Monoclinic HfPt7Si8 from first principles

HfPt7Si8 was modelled from TiPt7Si8 (Pm; itself made from PtSi by substitution) by replacing Ti by Hf.

How was it computed?
r2SCAN: meta-GGA DFT (VASP), gave the structure
MACE-MPA-0: machine-learned potential, relaxed for itself

Computing times, on virtual CPUs of a shared Intel Xeon server
Method | k-points | One run
r2SCAN (VASP) | 4×9×4 | 3 min on 8 CPUs
SCAN (VASP) | 4×9×4 | 7 min on 4 CPUs
MACE-MPA-0 | n/a | under 1 s on 1 CPU
One run is the wall time to compute the 16-atom cell from scratch, at fixed geometry with those k-points, plus any analysis of its bands, orbitals and charges, which differs between methods.

The density of states is a broadened average over interpolated bands, and can be 20% or more from the value at the Fermi level itself.

Where are the atoms?
The crystal is monoclinic (Pm). Its primitive cell in POSCAR format:
HfPt7Si8
1.0
8.3218 0 -0.1561
0 3.6042 0
-0.5997 0 8.2929
Si Hf Pt
8 1 7
Direct
0.3083 0 0.3661
0.6958 0.5 0.6183
0.865 0 0.2918
0.118 0.5 0.7202
0.8043 0 0.8778
0.2137 0.5 0.1278
0.3784 0 0.7971
0.6199 0.5 0.1929
0.0863 0.5 0.4074
0.8908 0 0.6024
0.0997 0 0.9143
0.9012 0.5 0.1017
0.4163 0 0.0836
0.6066 0.5 0.8984
0.5964 0 0.3941
0.3993 0.5 0.6062

What does the calculation predict?
Property | Method and value
Formation energy (eV/atom) | r2SCAN gives −0.642, MACE-MPA-0 gives −0.635
Volume per atom (Å³) | r2SCAN gives 15.52, MACE-MPA-0 gives 15.68
Bulk modulus (GPa) | MACE-MPA-0 gives 171
Density of states within 0.4 eV of E_F (states/eV per atom) | r2SCAN gives 0.33

It has no band gap in r2SCAN.

What is known of its stability?
At 0 K, MACE-MPA-0 finds no imaginary vibration in a supercell of 32 atoms.